Relaxed structures: Ta2Nb3N5

One point defect at a time was put into Ta2Nb3N5: Nb vacancy (site 1 of 2); Nb vacancy (site 2 of 2); Nb-on-Ta antisite. The perfect cell has 40 atoms. Its lattice was held, and the atoms relaxed.

A neutral Nb vacancy (site 1 of 2) in Ta2Nb3N5 (P-6m2), 40-atom cell, relaxed in r2SCAN:
{"group": "P-6m2", "cell": {"a": 5.893, "c": 14.401}, "sites": [["N", "1d", "1/3", "2/3", 0.5], ["N", "2h", "1/3", "2/3", 0.0981], ["N", "2h", "1/3", "2/3", 0.299], ["N", "3k", 0.332, 0.166, 0.5], ["N", "6n", 0.3314, 0.1657, 0.2969], ["N", "6n", 0.3499, 0.175, 0.1019], ["Nb", "2g", 0, 0, 0.398], ["Nb", "3j", 0.5054, 0.0108, 0], ["Nb", "6n", 0.0002, 0.5001, 0.3992], ["Ta", "2g", 0, 0, 0.189], ["Ta", "6n", 0.5015, 0.0029, 0.1989]]}

A neutral Nb vacancy (site 1 of 2) in Ta2Nb3N5 (P-6m2), 40-atom cell, relaxed in PBE:
{"group": "P-6m2", "cell": {"a": 5.915, "c": 14.444}, "sites": [["N", "1d", "1/3", "2/3", 0.5], ["N", "2h", "1/3", "2/3", 0.0982], ["N", "2h", "1/3", "2/3", 0.2994], ["N", "3k", 0.3319, 0.166, 0.5], ["N", "6n", 0.3314, 0.1657, 0.2973], ["N", "6n", 0.3502, 0.1751, 0.1019], ["Nb", "2g", 0, 0, 0.3981], ["Nb", "3j", 0.5052, 0.0104, 0], ["Nb", "6n", 0.0002, 0.5001, 0.3994], ["Ta", "2g", 0, 0, 0.1892], ["Ta", "6n", 0.5014, 0.0029, 0.199]]}

A neutral Nb-on-Ta antisite in Ta2Nb3N5 (P-6m2), 40-atom cell, relaxed in r2SCAN:
{"group": "P3m1", "cell": {"a": 5.893, "c": 14.401}, "sites": [["N", "1b", "1/3", "2/3", 0.1009], ["N", "1b", "1/3", "2/3", 0.2991], ["N", "1b", "1/3", "2/3", 0.4999], ["N", "1b", "1/3", "2/3", 0.7011], ["N", "1b", "1/3", "2/3", 0.899], ["N", "3d", 0.3333, 0.1666, 0.2991], ["N", "3d", 0.3333, 0.1666, 0.5], ["N", "3d", 0.3333, 0.1666, 0.1008], ["N", "3d", 0.3359, 0.1679, 0.7006], ["N", "3d", 0.3359, 0.1679, 0.8995], ["Nb", "1a", 0, 0, 0.4001], ["Nb", "1a", 0, 0, 0.6003], ["Nb", "1a", 0, 0, 0.8], ["Nb", "1a", 0, 0, 0.9997], ["Nb", "3d", 0, 0.5, 0.4], ["Nb", "3d", 0.5, 0.0001, 0.0001], ["Nb", "3d", 0.5, 0.0001, 0.5999], ["Ta", "1a", 0, 0, 0.2], ["Ta", "3d", 0, 0.5, 0.2], ["Ta", "3d", 0.5005, 0.0009, 0.8]]}

A neutral Nb-on-Ta antisite in Ta2Nb3N5 (P-6m2), 40-atom cell, relaxed in PBE:
{"group": "P3m1", "cell": {"a": 5.915, "c": 14.444}, "sites": [["N", "1b", "1/3", "2/3", 0.1007], ["N", "1b", "1/3", "2/3", 0.2994], ["N", "1b", "1/3", "2/3", 0.4999], ["N", "1b", "1/3", "2/3", 0.7008], ["N", "1b", "1/3", "2/3", 0.8992], ["N", "3d", 0.3332, 0.1666, 0.5001], ["N", "3d", 0.3333, 0.1666, 0.2994], ["N", "3d", 0.3333, 0.1666, 0.1006], ["N", "3d", 0.3356, 0.1678, 0.7004], ["N", "3d", 0.3356, 0.1678, 0.8996], ["Nb", "1a", 0, 0, 0.4003], ["Nb", "1a", 0, 0, 0.6002], ["Nb", "1a", 0, 0, 0.7999], ["Nb", "1a", 0, 0, 0.9996], ["Nb", "3d", 0, 0.5, 0.4002], ["Nb", "3d", 0.5, 0.0001, 0], ["Nb", "3d", 0.5, 0.0001, 0.5998], ["Ta", "1a", 0, 0, 0.2], ["Ta", "3d", 0.5, 0, 0.2001], ["Ta", "3d", 0.5005, 0.0009, 0.7999]]}
